Relaxed structures: CoSeBr

Sheets with different numbers of (100) layers were taken from layered CoSeBr, stacked as in the bulk. Indices refer to the conventional cell of the ordered crystal (C2/m). On the hexagonal axes of the simpler crystal in which Se and Br aren't told apart, (100) is of the type {0001}. Each sheet stands free in vacuum, and its atoms and in-plane lattice relaxed.

CoSeBr (C2/m), relaxed in rVV10:
{"group": "C2/m", "cell": {"a": 13.042, "b": 3.506, "c": 6.302, "beta": 118.11}, "sites": [["Br", "4i", 0.1263, 0, 0.454], ["Co", "4i", 0.2492, 0, 0.239], ["Se", "4i", 0.1444, 0.5, 0.9752]]}

A sheet of CoSeBr (C2/m), 1 layer, relaxed in r2SCAN+rVV10:
6
Lattice="6.1344 0 0 0 3.4273 0 0 0 15.8459" pbc="T T F"
Br 2.052 0 6.512
Se 5.117 1.714 6.709
Co 6.125 0 7.914
Co 3.155 1.714 7.931
Se 4.163 0 9.137
Br 1.094 1.714 9.334

A sheet of CoSeBr (C2/m), 1 layer, relaxed in rVV10:
6
Lattice="6.2671 0 0 0 3.4896 0 0 0 15.8459" pbc="T T F"
Br 2.087 0 6.482
Se 5.224 1.745 6.701
Co 6.247 0 7.907
Co 3.234 1.745 7.939
Se 4.257 0 9.145
Br 1.127 1.745 9.364

A sheet of CoSeBr (C2/m), 2 layers, relaxed in r2SCAN+rVV10:
12
Lattice="6.1423 0 0 0 3.4307 0 0 0 21.5902" pbc="T T F"
Br 2.046 0 6.437
Se 5.114 1.715 6.639
Co 6.123 0 7.843
Co 3.151 1.715 7.859
Se 4.157 0 9.064
Br 1.092 1.715 9.248
Br 5.208 1.715 12.342
Se 2.143 0 12.527
Co 0.177 0 13.747
Co 3.149 1.715 13.731
Se 1.186 1.715 14.952
Br 4.253 0 15.154

A sheet of CoSeBr (C2/m), 2 layers, relaxed in rVV10:
12
Lattice="6.283 0 0 0 3.4969 0 0 0 21.5902" pbc="T T F"
Br 2.085 0 6.457
Se 5.23 1.748 6.686
Co 6.254 0 7.892
Co 3.236 1.748 7.919
Se 4.255 0 9.125
Br 1.134 1.748 9.324
Br 5.31 1.748 12.267
Se 2.189 0 12.465
Co 0.191 0 13.698
Co 3.208 1.748 13.671
Se 1.214 1.748 14.904
Br 4.359 0 15.133

A sheet of CoSeBr (C2/m), 3 layers, relaxed in r2SCAN+rVV10:
18
Lattice="6.1448 0 0 0 3.4319 0 0 0 27.3346" pbc="T T F"
Br 2.042 0 6.365
Se 5.111 1.716 6.567
Co 6.12 0 7.771
Co 3.147 1.716 7.787
Se 4.154 0 8.992
Br 1.087 1.716 9.177
Br 5.202 1.716 12.265
Se 2.134 0 12.455
Co 0.168 0 13.675
Co 3.141 1.716 13.66
Se 1.175 1.716 14.88
Br 4.251 0 15.069
Br 2.222 0 18.158
Se 5.3 1.716 18.343
Co 0.162 0 19.548
Co 3.334 1.716 19.563
Se 4.343 0 20.768
Br 1.267 1.716 20.97

A sheet of CoSeBr (C2/m), 3 layers, relaxed in rVV10:
18
Lattice="6.2888 0 0 0 3.4997 0 0 0 27.3346" pbc="T T F"
Br 2.086 0 6.448
Se 5.234 1.75 6.677
Co 6.258 0 7.883
Co 3.239 1.75 7.909
Se 4.258 0 9.113
Br 1.134 1.75 9.312
Br 5.308 1.75 12.241
Se 2.184 0 12.449
Co 0.184 0 13.678
Co 3.203 1.75 13.656
Se 1.203 1.75 14.885
Br 4.368 0 15.094
Br 2.252 0 18.022
Se 5.417 1.75 18.221
Co 0.148 0 19.426
Co 3.417 1.75 19.452
Se 4.441 0 20.657
Br 1.3 1.75 20.886

A sheet of CoSeBr (C2/m), 4 layers, relaxed in r2SCAN+rVV10:
24
Lattice="6.1464 0 0 0 3.4324 0 0 0 33.079" pbc="T T F"
Br 2.04 0 6.301
Se 5.11 1.716 6.503
Co 6.119 0 7.707
Co 3.146 1.716 7.722
Se 4.152 0 8.927
Br 1.085 1.716 9.111
Br 5.2 1.716 12.198
Se 2.131 0 12.388
Co 0.164 0 13.607
Co 3.138 1.716 13.593
Se 1.171 1.716 14.812
Br 4.249 0 15.002
Br 2.213 0 18.077
Se 5.291 1.716 18.267
Co 0.151 0 19.472
Co 3.324 1.716 19.486
Se 4.331 0 20.691
Br 1.262 1.716 20.881
Br 5.377 1.716 23.968
Se 2.31 0 24.152
Co 0.343 0 25.372
Co 3.316 1.716 25.357
Se 1.352 1.716 26.576
Br 4.422 0 26.778

A sheet of CoSeBr (C2/m), 4 layers, relaxed in rVV10:
24
Lattice="6.2929 0 0 0 3.5012 0 0 0 33.079" pbc="T T F"
Br 2.089 0 6.451
Se 5.24 1.751 6.68
Co 6.264 0 7.885
Co 3.243 1.751 7.91
Se 4.263 0 9.114
Br 1.137 1.751 9.313
Br 5.311 1.751 12.233
Se 2.186 0 12.443
Co 3.206 1.751 13.65
Co 0.185 0 13.67
Se 1.204 1.751 14.877
Br 4.372 0 15.086
Br 2.244 0 17.993
Se 5.412 1.751 18.202
Co 0.138 0 19.409
Co 3.41 1.751 19.429
Se 4.43 0 20.636
Br 1.304 1.751 20.846
Br 5.478 1.751 23.766
Se 2.353 0 23.965
Co 0.352 0 25.194
Co 3.372 1.751 25.169
Se 1.376 1.751 26.399
Br 4.526 0 26.628
